Computed properties of Mg3La4Co2 (P2/m)

The starting structure is a calculated one, made by putting other elements into a structure from the Materials Project or the Crystallography Open Database and relaxing it with the learned potential PET-OMat.

We optimised the atoms and lattice with plane-wave r2SCAN in our DFT code, keeping the symmetry. We then ran the hybrid HSE06 (our DFT code) on the result. For comparison we relaxed it with PBEsol (our DFT code) and the machine-learned potential SevenNet-l3i5.

Computing times, on virtual CPUs of a shared AMD EPYC server
Method | k-points | One run
r2SCAN (our DFT code) | 5×9×4 | 64 s on 2 CPUs
r2SCAN (VASP) | 5×9×4 | not given
PBEsol (our DFT code) | 5×9×4 | 66 s on 1 CPU
r2SCAN (our DFT code, second run) | 5×9×4 | 76 s on 1 CPU
HSE06 (our DFT code) | 5×9×4 | 93 s on 8 CPUs
HSE03 (our DFT code) | 5×9×4 | 1.9 min on 8 CPUs
SevenNet-l3i5 | n/a | under 1 s on 1 CPU
PBEsol+DMFT (w2dynamics) | 10×4×4 | not given
One run is the wall time to compute the 9-atom cell from scratch, at fixed geometry with those k-points, plus any analysis of its bands, orbitals and charges, which differs between methods. DMFT's k-points and times are for primitive cells, which can have fewer atoms, and one run covers its bands and all the iterations of its loop.

The properties listed below are for a state with no moment on Co. HSE06 tends to make a metal's bands too wide and its moments too large, so a GGA is often nearer to measurement. The density of states is a broadened average over interpolated bands, and can be 20% or more from the value at the Fermi level itself.

data_Mg3La4Co2
_symmetry_space_group_name_H-M 'P2/m'
_symmetry_Int_Tables_number 10
_cell_length_a 8.116
_cell_length_b 3.73
_cell_length_c 8.912
_cell_angle_alpha 90
_cell_angle_beta 115.5
_cell_angle_gamma 90
loop_
_atom_site_label
_atom_site_fract_x
_atom_site_fract_y
_atom_site_fract_z
Mg1 0 0.5 0
Mg2 0.2845 0.5 0.4592
Co1 0.6663 0.5 0.0418
La1 0.1223 0 0.7377
La2 0.4112 0 0.183

At 0 K, PBEsol finds no imaginary vibration at the zone centre, though SevenNet-l3i5 finds almost no stiffness against one strain.

Formation energy (eV/atom): r2SCAN gives −0.052, PBEsol gives −0.106, SevenNet-l3i5 gives −0.164
Volume per atom (Å³): r2SCAN gives 27.06, PBEsol gives 25.82, SevenNet-l3i5 gives 27.04
Bulk modulus (GPa): PBEsol gives 39
Density of states at E_F (states/eV per atom): r2SCAN gives 0.96, HSE06 gives 0.77, PBEsol gives 1.05
Shear modulus (GPa): PBEsol gives 16
Debye temperature from elasticity (K): PBEsol gives 198
Highest phonon at Γ (cm⁻¹): PBEsol gives 239, SevenNet-l3i5 gives 239

It has no band gap in r2SCAN. It has none in HSE06 or HSE03 either. Dynamical mean-field theory (PBEsol+DMFT in w2dynamics; U = 7.3 eV and J = 0.88 eV on Co d; no 4f states) describes the paramagnet at 600 K. Such results depend on U and J. The paramagnet is a Fermi liquid. It has a mass enhancement of 1.1 and no large unscreened d moment.